Cubic BaTiIrGa from first principles

This crystal was built from MgTiIrGa (F-43m) by replacing Mg by Ba.

Method
Structure relaxed by PBEsol in the program Quantum ESPRESSO. Relaxed separately: the machine-learned potential SevenNet-l3i5 and r2SCAN (VASP).

Computing times, on virtual CPUs of a shared Intel Xeon server
Method | k-points | One run
PBEsol (Quantum ESPRESSO) | 9×9×9 | 7.6 min on 1 CPU
r2SCAN (VASP) | 9×9×9 | not given
TM (VASP) | 9×9×9 | not given
SevenNet-l3i5 | n/a | under 1 s on 1 CPU
PBEsol+DMFT (w2dynamics) | 16×16×16 | not given
One run is the wall time to compute the 4-atom cell from scratch, at fixed geometry with those k-points, plus any analysis of its bands, orbitals and charges, which differs between methods. DMFT's k-points and times are for primitive cells, which can have fewer atoms, and one run covers its bands and all the iterations of its loop.

A machine-learned potential finds that this structure, once disturbed, distorts and gains at least 661 meV per atom. Spin-orbit coupling is left out of the properties listed below, though the crystal holds Ir.

Structure
The crystal is cubic (F-43m). Its primitive cell in JSON:
{"lattice_angstrom": [[0.0, 3.3591, 3.3591], [3.3591, 0.0, 3.3591], [3.3591, 3.3591, 0.0]], "species": ["Ba", "Ti", "Ga", "Ir"], "fractional": [[0.0, 0.0, 0.0], [0.75, 0.75, 0.75], [0.25, 0.25, 0.25], [0.5, 0.5, 0.5]]}

Properties
Method | Band gap (eV) | Formation energy (eV/atom) | Volume per atom (Å³) | Highest TO phonon at Γ (cm⁻¹)
PBEsol | 0.00 | 0.122 | 18.95 | 178
SevenNet-l3i5 | n/a | 0.141 | 19.00 | 214
r2SCAN | 0.11 | 0.095 | 19.50 | 177

It has no band gap in PBEsol. Dynamical mean-field theory (PBEsol+DMFT in w2dynamics; U = 3.7 eV and J = 0.57 eV on Ti d) describes the paramagnet at 600 K. Such results depend on U and J. The paramagnet is a Fermi liquid. It has a mass enhancement of 1.2 and no large unscreened d moment.

Stability
At 0 K, PBEsol finds no imaginary vibration at the zone centre, though PBEsol in the program VASP finds it unstable against strain. In PBEsol it is unstable against its elements.